Relaxed structures: Cd2ZnSeTe2

In Cd2ZnSeTe2, every Zn atom was replaced by Be, Mg or Hg. Each began in the structure of Cd2ZnSeTe2, and the atoms and the lattice relaxed within its symmetry.

Cd2ZnSeTe2 (P3m1), relaxed in PBE (GPAW):
{"group": "P3m1", "cell": {"a": 4.463, "c": 10.953}, "sites": [["Cd", "1a", 0, 0, 0.0182], ["Cd", "1c", "2/3", "1/3", 0.6574], ["Se", "1b", "1/3", "2/3", 0.0953], ["Te", "1a", 0, 0, 0.7585], ["Te", "1c", "2/3", "1/3", 0.3985], ["Zn", "1b", "1/3", "2/3", 0.322]]}

Cd2HgSeTe2 (P3m1), relaxed in PBE (GPAW):
{"group": "P3m1", "cell": {"a": 4.584, "c": 11.225}, "sites": [["Cd", "1a", 0, 0, 0.0121], ["Cd", "1c", "2/3", "1/3", 0.6672], ["Hg", "1b", "1/3", "2/3", 0.3214], ["Se", "1b", "1/3", "2/3", 0.0792], ["Te", "1a", 0, 0, 0.7567], ["Te", "1c", "2/3", "1/3", 0.4133]]}
